Relaxed structures: ScIn3GaN5

Films of ScIn3GaN5 with (100) faces were cut to different thicknesses. Each has the bulk's composition, and bare surfaces. Indices refer to the conventional cell of the ordered crystal (Imm2). On the tetragonal axes of the simpler crystal in which Sc and Ga aren't told apart, (100) is of the type {100}. The in-plane lattice was held at the bulk's, and all atoms relaxed.

ScIn3GaN5 (Imm2), relaxed in PBEsol:
{"group": "Imm2", "cell": {"a": 3.439, "b": 3.443, "c": 24.227}, "sites": [["Ga", "2a", 0, 0, 0.1973], ["In", "2a", 0, 0, 0.0047], ["In", "2a", 0, 0, 0.3985], ["In", "2a", 0, 0, 0.7925], ["N", "2b", 0, 0.5, 0.1553], ["N", "2b", 0, 0.5, 0.3456], ["N", "2b", 0, 0.5, 0.5584], ["N", "2b", 0, 0.5, 0.7394], ["N", "2b", 0, 0.5, 0.9516], ["Sc", "2a", 0, 0, 0.6066]]}

ScIn3GaN5 (Imm2), relaxed in r2SCAN+D3(BJ)-ATM:
{"group": "Imm2", "cell": {"a": 3.439, "b": 3.443, "c": 24.258}, "sites": [["Ga", "2a", 0, 0, 0.1976], ["In", "2a", 0, 0, 0.0045], ["In", "2a", 0, 0, 0.3984], ["In", "2a", 0, 0, 0.7924], ["N", "2b", 0, 0.5, 0.1558], ["N", "2b", 0, 0.5, 0.3455], ["N", "2b", 0, 0.5, 0.5582], ["N", "2b", 0, 0.5, 0.7394], ["N", "2b", 0, 0.5, 0.9515], ["Sc", "2a", 0, 0, 0.6068]]}

The (100) surface of ScIn3GaN5 (Imm2), 3.4 Å film, relaxed in r2SCAN:
20
Lattice="24.3176 0 0 0 3.4504 0 0 0 14.7193" pbc="T T F"
Ga 15.973 1.725 4.807
N 15.364 0 4.86
N 20.629 0 6.06
In 21.739 1.725 6.149
In 18.609 0 6.153
N 17.394 1.725 6.217
N 23.757 1.725 6.31
In 0.515 0 6.608
Sc 15.514 0 7.027
N 2.491 0 7.117
N 14.65 1.725 7.603
Sc 3.355 1.725 7.693
In 12.674 1.725 8.112
N 11.599 0 8.409
N 5.235 0 8.502
In 9.58 0 8.571
In 6.45 1.725 8.566
N 8.471 1.725 8.66
Ga 3.814 0 9.912
N 3.205 1.725 9.86

The (100) surface of ScIn3GaN5 (Imm2), 3.4 Å film, relaxed in PBEsol:
20
Lattice="24.2272 0 0 0 3.4433 0 0 0 14.7193" pbc="T T F"
N 15.216 0 5.444
Ga 15.823 1.722 5.369
N 23.67 1.722 6.111
In 21.651 1.722 6.212
In 0.538 0 6.301
N 20.545 0 6.256
In 18.546 0 6.528
N 2.556 0 6.59
N 17.337 1.722 6.687
Sc 3.425 1.722 7.141
Sc 15.538 0 7.578
N 5.224 0 8.033
N 14.669 1.722 8.129
In 6.432 1.722 8.191
In 12.652 1.722 8.418
In 9.538 0 8.507
N 8.431 1.722 8.463
N 11.557 0 8.609
N 3.102 1.722 9.275
Ga 3.709 0 9.351

The (100) surface of ScIn3GaN5 (Imm2), 3.4 Å film, relaxed in r2SCAN+D3(BJ)-ATM:
20
Lattice="24.2579 0 0 0 3.4428 0 0 0 14.7193" pbc="T T F"
N 15.309 0 4.843
Ga 15.92 1.721 4.787
N 20.58 0 6.044
In 18.562 0 6.13
In 21.689 1.721 6.144
N 17.344 1.721 6.196
N 23.705 1.721 6.314
In 0.522 0 6.617
Sc 15.486 0 7.01
N 2.495 0 7.127
N 14.624 1.721 7.592
Sc 3.357 1.721 7.709
In 12.651 1.721 8.102
N 11.576 0 8.406
N 5.216 0 8.523
In 9.56 0 8.575
In 6.433 1.721 8.59
N 8.451 1.721 8.675
Ga 3.791 0 9.932
N 3.18 1.721 9.877

The (100) surface of ScIn3GaN5 (Imm2), 5.2 Å film, relaxed in r2SCAN:
30
Lattice="24.3176 0 0 0 3.4504 0 0 0 16.4386" pbc="T T F"
N 10.82 0 6.425
N 20.769 0 6.432
Sc 2.748 1.725 6.408
N 1.763 0 6.529
N 5.661 0 6.463
N 16.047 0 6.619
In 6.783 1.725 6.607
In 11.932 1.725 6.648
In 21.888 1.725 6.658
Ga 16.855 1.725 6.803
In 0.418 0 8.219
Ga 4.682 0 8.219
In 9.553 0 8.219
Sc 14.665 0 8.219
In 19.505 0 8.219
N 3.826 1.725 8.219
N 8.259 1.725 8.219
N 13.47 1.725 8.219
N 18.208 1.725 8.219
N 23.407 1.725 8.219
Ga 16.855 1.725 9.635
N 16.047 0 9.82
In 6.783 1.725 9.831
In 11.932 1.725 9.79
In 21.888 1.725 9.781
N 1.763 0 9.909
N 5.661 0 9.976
N 10.82 0 10.013
N 20.769 0 10.007
Sc 2.748 1.725 10.03

The (100) surface of ScIn3GaN5 (Imm2), 5.2 Å film, relaxed in PBEsol:
30
Lattice="24.2272 0 0 0 3.4433 0 0 0 16.4386" pbc="T T F"
N 5.576 0 6.448
N 10.747 0 6.417
N 20.726 0 6.425
Sc 2.787 1.722 6.383
N 1.802 0 6.512
N 15.977 0 6.625
In 6.713 1.722 6.616
In 11.862 1.722 6.665
In 21.843 1.722 6.677
Ga 16.79 1.722 6.818
In 0.484 0 8.219
Ga 4.622 0 8.219
In 9.494 0 8.219
Sc 14.603 0 8.219
In 19.466 0 8.219
N 3.767 1.722 8.219
N 8.19 1.722 8.219
N 13.414 1.722 8.219
N 18.169 1.722 8.219
N 23.382 1.722 8.219
Ga 16.79 1.722 9.62
N 15.977 0 9.814
In 6.713 1.722 9.822
In 11.862 1.722 9.773
In 21.843 1.722 9.762
N 1.802 0 9.926
N 5.576 0 9.991
N 10.747 0 10.022
N 20.726 0 10.014
Sc 2.787 1.722 10.056

The (100) surface of ScIn3GaN5 (Imm2), 5.2 Å film, relaxed in r2SCAN+D3(BJ)-ATM:
30
Lattice="24.2579 0 0 0 3.4428 0 0 0 16.4386" pbc="T T F"
N 10.781 0 6.424
N 20.726 0 6.431
Sc 2.755 1.721 6.398
N 1.767 0 6.522
N 5.63 0 6.458
N 16.007 0 6.619
In 6.756 1.721 6.605
In 11.898 1.721 6.649
In 21.848 1.721 6.658
Ga 16.817 1.721 6.804
In 0.434 0 8.219
Ga 4.659 0 8.219
In 9.521 0 8.219
Sc 14.628 0 8.219
In 19.467 0 8.219
N 3.808 1.721 8.219
N 8.225 1.721 8.219
N 13.431 1.721 8.219
N 18.169 1.721 8.219
N 23.364 1.721 8.219
Ga 16.817 1.721 9.634
N 16.007 0 9.82
In 6.756 1.721 9.833
In 11.898 1.721 9.79
In 21.848 1.721 9.781
N 1.767 0 9.916
N 5.63 0 9.981
N 10.781 0 10.014
N 20.726 0 10.008
Sc 2.755 1.721 10.041

The (100) surface of ScIn3GaN5 (Imm2), 6.9 Å film, relaxed in r2SCAN:
40
Lattice="24.3176 0 0 0 3.4504 0 0 0 18.1579" pbc="T T F"
N 16.139 0 5.716
Ga 16.899 1.725 5.966
N 21.19 0 6.238
N 10.427 0 6.255
In 11.57 1.725 6.343
In 22.205 1.725 6.751
Sc 14.598 0 7.182
N 2.027 0 7.329
Sc 3.085 1.725 7.327
N 5.271 0 7.359
In 6.5 1.725 7.378
N 13.435 1.725 7.368
N 18.209 1.725 7.427
In 19.484 0 7.503
In 9.52 0 8.193
N 23.385 1.725 8.528
In 0.412 0 8.646
N 8.241 1.725 8.554
N 15.901 0 8.825
Ga 16.837 1.725 8.873
Ga 4.678 0 9.284
N 3.742 1.725 9.333
In 12.571 1.725 9.512
N 11.226 0 9.63
N 20.4 0 9.604
In 21.679 1.725 9.965
N 6.05 0 10.731
In 7.325 1.725 10.655
N 1.276 0 10.79
Sc 15.243 0 10.831
In 18.659 0 10.78
N 14.186 1.725 10.829
N 17.43 1.725 10.799
Sc 2.439 1.725 10.976
In 10.046 0 11.407
In 23.729 0 11.815
N 9.031 1.725 11.92
N 22.585 1.725 11.903
Ga 4.74 0 12.192
N 3.981 1.725 12.442

The (100) surface of ScIn3GaN5 (Imm2), 6.9 Å film, relaxed in PBEsol:
40
Lattice="24.2272 0 0 0 3.4433 0 0 0 18.1579" pbc="T T F"
N 16.065 0 5.699
Ga 16.828 1.722 5.96
N 10.366 0 6.238
N 21.126 0 6.232
In 11.512 1.722 6.351
In 22.129 1.722 6.781
Sc 14.54 0 7.164
N 13.388 1.722 7.342
N 2.041 0 7.366
N 5.23 0 7.375
Sc 3.09 1.722 7.356
In 6.464 1.722 7.404
N 18.151 1.722 7.412
In 19.422 0 7.5
In 9.485 0 8.188
N 23.312 1.722 8.549
N 8.213 1.722 8.561
In 0.427 0 8.676
N 15.83 0 8.8
Ga 16.766 1.722 8.848
Ga 4.653 0 9.31
N 3.716 1.722 9.358
In 12.541 1.722 9.482
N 11.198 0 9.609
N 20.326 0 9.597
In 21.599 1.722 9.97
N 6.037 0 10.746
In 7.309 1.722 10.658
N 1.275 0 10.816
Sc 15.204 0 10.802
In 18.577 0 10.754
N 14.154 1.722 10.792
N 17.344 1.722 10.783
Sc 2.426 1.722 10.994
In 10.015 0 11.377
In 23.626 0 11.807
N 9.013 1.722 11.926
N 22.479 1.722 11.92
Ga 4.714 0 12.198
N 3.952 1.722 12.459

The (100) surface of ScIn3GaN5 (Imm2), 6.9 Å film, relaxed in r2SCAN+D3(BJ)-ATM:
40
Lattice="24.2579 0 0 0 3.4428 0 0 0 18.1579" pbc="T T F"
N 16.097 0 5.726
Ga 16.857 1.721 5.978
N 21.135 0 6.236
N 10.395 0 6.258
In 11.541 1.721 6.351
In 22.153 1.721 6.749
Sc 14.561 0 7.194
N 2.023 0 7.315
N 5.256 0 7.349
Sc 3.083 1.721 7.315
In 6.488 1.721 7.372
N 13.4 1.721 7.38
N 18.163 1.721 7.438
In 19.437 0 7.51
In 9.499 0 8.2
N 23.329 1.721 8.525
In 0.416 0 8.639
N 8.221 1.721 8.556
N 15.86 0 8.835
Ga 16.795 1.721 8.883
Ga 4.666 0 9.275
N 3.731 1.721 9.323
In 12.544 1.721 9.519
N 11.2 0 9.632
N 20.35 0 9.602
In 21.628 1.721 9.958
In 7.308 1.721 10.648
N 6.034 0 10.72
N 1.271 0 10.778
Sc 15.212 0 10.843
In 18.617 0 10.786
N 14.152 1.721 10.843
N 17.385 1.721 10.809
Sc 2.432 1.721 10.964
In 10.024 0 11.409
In 23.67 0 11.807
N 9.006 1.721 11.922
N 22.524 1.721 11.9
Ga 4.728 0 12.18
N 3.968 1.721 12.432
